Relaxed structures: CrO3

Biaxial strain was applied to CrO3 in the (010) plane. Positive strain is tensile. The atoms and the rest of the lattice relaxed, so that the only stress is the imposed one.

CrO3 (Ama2), -0.8% biaxial strain in the (010) plane, relaxed in PBE+D3(BJ) (VASP):
{"group": "Ama2", "cell": {"a": 5.703, "b": 8.545, "c": 4.744}, "sites": [["Cr", "4b", 0.25, 0.3995, 0.5069], ["O", "4a", 0, 0, 0.8903], ["O", "4b", 0.25, 0.2279, 0.3795], ["O", "4b", 0.25, 0.3872, 0.8393]]}

CrO3 (Ama2), +0.8% biaxial strain in the (010) plane, relaxed in PBE+D3(BJ) (VASP):
{"group": "Ama2", "cell": {"a": 5.795, "b": 8.408, "c": 4.821}, "sites": [["Cr", "4b", 0.25, 0.3999, 0.5077], ["O", "4a", 0, 0, 0.8969], ["O", "4b", 0.25, 0.2268, 0.377], ["O", "4b", 0.25, 0.3834, 0.8344]]}

CrO3 (Ama2), +1.6% biaxial strain in the (010) plane, relaxed in PBE+D3(BJ) (VASP):
{"group": "Ama2", "cell": {"a": 5.841, "b": 8.339, "c": 4.859}, "sites": [["Cr", "4b", 0.25, 0.0999, 0.9919], ["O", "4a", 0, 0, 0.0996], ["O", "4b", 0.25, 0.1188, 0.6681], ["O", "4b", 0.25, 0.2737, 0.1244]]}

CrO3 (Ama2), +1.6% biaxial strain in the (010) plane, other dimensions held, relaxed in PBE+D3(BJ) (VASP):
{"group": "Ama2", "cell": {"a": 5.841, "b": 8.477, "c": 4.859}, "sites": [["Cr", "4b", 0.25, 0.4019, 0.5074], ["O", "4a", 0, 0, 0.8988], ["O", "4b", 0.25, 0.2301, 0.3781], ["O", "4b", 0.25, 0.3857, 0.8316]]}
